Relaxed structures: BiSbSeTe2

In BiSbSeTe2, one Se atom in 7 was replaced by P or As. All runs used one cell of 35 atoms, in which the atoms and the lattice relaxed.

P substituting for Se in BiSbSeTe2 (R3m), 1 in 7, relaxed in PBE+D3(BJ):
{"group": "R3", "cell": {"a": 11.155, "c": 29.521}, "sites": [["Bi", "3a", 0, 0, 0.3953], ["Bi", "9b", 0.0461, 0.2317, 0.0584], ["Bi", "9b", 0.1435, 0.7166, 0.3948], ["P", "3a", 0, 0, 0.9964], ["Sb", "3a", 0, 0, 0.6024], ["Sb", "9b", 0.0508, 0.2409, 0.2707], ["Sb", "9b", 0.152, 0.712, 0.6089], ["Se", "9b", 0.048, 0.2383, 0.6648], ["Se", "9b", 0.143, 0.7148, 0.9983], ["Te", "3a", 0, 0, 0.2129], ["Te", "3a", 0, 0, 0.7896], ["Te", "9b", 0.0437, 0.2383, 0.4556], ["Te", "9b", 0.0473, 0.2363, 0.8809], ["Te", "9b", 0.139, 0.7108, 0.2133], ["Te", "9b", 0.1433, 0.7139, 0.7888]]}

As substituting for Se in BiSbSeTe2 (R3m), 1 in 7, relaxed in PBE+D3(BJ):
{"group": "R3", "cell": {"a": 11.178, "c": 29.54}, "sites": [["As", "3a", 0, 0, 0.9971], ["Bi", "3a", 0, 0, 0.3951], ["Bi", "9b", 0.0469, 0.2349, 0.0596], ["Bi", "9b", 0.1429, 0.7156, 0.3946], ["Sb", "3a", 0, 0, 0.603], ["Sb", "9b", 0.0494, 0.24, 0.271], ["Sb", "9b", 0.1486, 0.7133, 0.6075], ["Se", "9b", 0.048, 0.2381, 0.6648], ["Se", "9b", 0.143, 0.7146, 0.9982], ["Te", "3a", 0, 0, 0.2131], ["Te", "3a", 0, 0, 0.7891], ["Te", "9b", 0.0471, 0.2381, 0.4561], ["Te", "9b", 0.0477, 0.2368, 0.8806], ["Te", "9b", 0.1427, 0.7141, 0.2129], ["Te", "9b", 0.1431, 0.7141, 0.7889]]}
